Relaxed structures: TaSiAs

One point defect at a time was put into TaSiAs: Ta-on-As antisite; Si-on-Ta antisite. The perfect cell has 24 atoms. Its lattice was held, and the atoms relaxed.

TaSiAs (P4/nmm), relaxed in r2SCAN:
{"group": "P4/nmm", "origin": 2, "cell": {"a": 3.5, "c": 7.876}, "sites": [["As", "2c", 0.25, 0.25, 0.6122], ["Si", "2a", 0.25, 0.75, 0], ["Ta", "2c", 0.25, 0.25, 0.2546]]}

A neutral Ta-on-As antisite in TaSiAs (P4/nmm), 24-atom cell, relaxed in r2SCAN:
{"group": "I4mm", "cell": {"a": 7.001, "c": 15.753}, "sites": [["As", "2a", 0, 0, 0.8046], ["As", "4b", 0, 0.5, 0.3062], ["As", "8c", 0.2436, 0.2436, 0.1957], ["Si", "8d", 0, 0.2496, 0.5006], ["Si", "8d", 0, 0.2533, 0.9999], ["Ta", "2a", 0, 0, 0.122], ["Ta", "2a", 0, 0, 0.2948], ["Ta", "2a", 0, 0, 0.6283], ["Ta", "4b", 0, 0.5, 0.1283], ["Ta", "8c", 0.2474, 0.2474, 0.8741]]}

A neutral Ta-on-As antisite in TaSiAs (P4/nmm), 24-atom cell, relaxed in PBE:
{"group": "I4mm", "cell": {"a": 7.027, "c": 15.856}, "sites": [["As", "2a", 0, 0, 0.8046], ["As", "4b", 0, 0.5, 0.3057], ["As", "8c", 0.2439, 0.2439, 0.1959], ["Si", "8d", 0, 0.2496, 0.5007], ["Si", "8d", 0, 0.2533, 0.9999], ["Ta", "2a", 0, 0, 0.122], ["Ta", "2a", 0, 0, 0.295], ["Ta", "2a", 0, 0, 0.628], ["Ta", "4b", 0, 0.5, 0.1279], ["Ta", "8c", 0.2476, 0.2476, 0.8744]]}

A neutral Si-on-Ta antisite in TaSiAs (P4/nmm), 24-atom cell, relaxed in r2SCAN:
{"group": "I4mm", "cell": {"a": 7.001, "c": 15.753}, "sites": [["As", "2a", 0, 0, 0.3125], ["As", "2a", 0, 0, 0.8028], ["As", "4b", 0, 0.5, 0.307], ["As", "8c", 0.2493, 0.2493, 0.6919], ["Si", "2a", 0, 0, 0.1231], ["Si", "8d", 0, 0.2507, 0.5003], ["Si", "8d", 0, 0.2515, 0.0008], ["Ta", "2a", 0, 0, 0.6276], ["Ta", "4b", 0, 0.5, 0.1283], ["Ta", "8c", 0.2497, 0.2497, 0.8728]]}

A neutral Si-on-Ta antisite in TaSiAs (P4/nmm), 24-atom cell, relaxed in PBE:
{"group": "I4mm", "cell": {"a": 7.027, "c": 15.856}, "sites": [["As", "2a", 0, 0, 0.3116], ["As", "2a", 0, 0, 0.8027], ["As", "4b", 0, 0.5, 0.3064], ["As", "8c", 0.2491, 0.2491, 0.6922], ["Si", "2a", 0, 0, 0.1267], ["Si", "8d", 0, 0.2507, 0.5], ["Si", "8d", 0, 0.251, 0.0008], ["Ta", "2a", 0, 0, 0.6271], ["Ta", "4b", 0, 0.5, 0.1276], ["Ta", "8c", 0.2493, 0.2493, 0.873]]}
